Ba2SnRuO6 (C2/m)

This crystal was modelled from Ba2PbRuO6 (C2/m; itself made from SrRuO3 by substitution) by replacing Pb by Sn.

Method
PBE: plane-wave DFT (VASP), gave the structure
MACE-MPA-0: machine-learned potential, relaxed for itself

Computing times, on virtual CPUs of a shared server
Method | k-points | One run
PBE (VASP) | 10×10×4 | 4.6 min on 16 CPUs
revTPSS (VASP) | 10×10×4 | 15 min on 8 CPUs
MACE-MPA-0 | n/a | under 1 s on 1 CPU
One run is the wall time to compute the 10-atom cell from scratch, at fixed geometry with those k-points, plus any analysis of its bands, orbitals and charges, which differs between methods.

The spins were started parallel, and another order may lie lower.

Structure
The crystal is monoclinic (C2/m). Its primitive cell in fractional coordinates:
a, b, c = 5.772, 5.772, 7.869 Å; α, β, γ = 90.27°, 90.27°, 33.18°
O 0.9464 0.9464 0.7408
O 0.0536 0.0536 0.2592
O 0.6222 0.6222 0.9604
O 0.3778 0.3778 0.0396
O 0.6124 0.6124 0.5428
O 0.3876 0.3876 0.4572
Ru 0 0 0.5
Ba 0.2522 0.2522 0.7379
Ba 0.7478 0.7478 0.2621
Sn 0 0 0

Ba has 8 O at 2.68 to 2.81 Å; Sn has 6 O at 2.12 to 2.16 Å; Ru has 6 O at 1.99 to 2.09 Å.

Stability
At 0 K, MACE-MPA-0 finds no imaginary vibration in a supercell of 80 atoms.

Properties
Property | PBE | MACE-MPA-0
Band gap (eV) | 0.06 | n/a
Formation energy (eV/atom) | −1.873 | −1.963
Spin moment per atom (μB) | 0.20 | n/a
Volume per atom (Å³) | 14.35 | 14.57
Bulk modulus (GPa) | n/a | 118

The PBE gap is so narrow that the bands may be crossed or inverted.